Computed properties of NbPd2Sn (Fm-3m)

This crystal was built from TiPd2Sn (Fm-3m) by replacing Ti by Nb.

VASP relaxed the cell in r2SCAN, with PBE PAW potentials (Nb_sv, Pd, Sn_d), a 450 eV cutoff, Gaussian smearing of 0.1 eV. That geometry also served for the hybrid HSE06 (VASP). A copy was also relaxed with PBEsol (VASP) and the machine-learned potential MACE-MPA-0.

Computing times, on virtual CPUs of a shared AMD EPYC server
Method | k-points | One run
r2SCAN (VASP) | 9×9×9 | not given
r2SCAN (GPAW) | 9×9×9 | 2.6 min on 2 CPUs
PBEsol (VASP) | 9×9×9 | not given
TPSS (VASP) | 9×9×9 | not given
HSE06 (VASP) | 8×8×8 | not given
MACE-MPA-0 | n/a | under 1 s on 1 CPU
One run is the wall time to compute the 4-atom cell from scratch, at fixed geometry with those k-points, plus any analysis of its bands, orbitals and charges, which differs between methods. HSE06 (VASP) takes its exact exchange from every second k-point along each axis.

A machine-learned potential finds that this structure, once disturbed, distorts and gains at least 42 meV per atom. The Fermi velocity is from interpolated bands, which at times puts it 10 to 20% too low. HSE06 tends to make a metal's bands too wide and its moments too large, so a GGA is often nearer to measurement. The density of states is a broadened average over interpolated bands, and can be 20% or more from the value at the Fermi level itself.

The crystal is cubic (Fm-3m). Its primitive cell in fractional coordinates:
a, b, c = 4.591, 4.591, 4.591 Å; α, β, γ = 60°, 60°, 60°
Nb 0 0 0
Pd 0.25 0.25 0.25
Pd 0.75 0.75 0.75
Sn 0.5 0.5 0.5

At 0 K, PBEsol finds it unstable against strain.

Property | Method and value
Formation energy (eV/atom) | r2SCAN gives −0.301, PBEsol gives −0.333, MACE-MPA-0 gives −0.283
Volume per atom (Å³) | r2SCAN gives 17.10, PBEsol gives 16.73, MACE-MPA-0 gives 17.51
Density of states at E_F (states/eV per atom) | r2SCAN gives 0.60, HSE06 gives 0.43, PBEsol gives 0.69
Highest phonon at Γ (cm⁻¹) | PBEsol gives 154, MACE-MPA-0 gives 160
Mean Fermi velocity (10⁵ m/s) | r2SCAN gives 4.2, HSE06 gives 5.6, PBEsol gives 3.9

It has no band gap in r2SCAN, and the states at the Fermi level are mainly Nb d and Pd d. It has none in HSE06 either.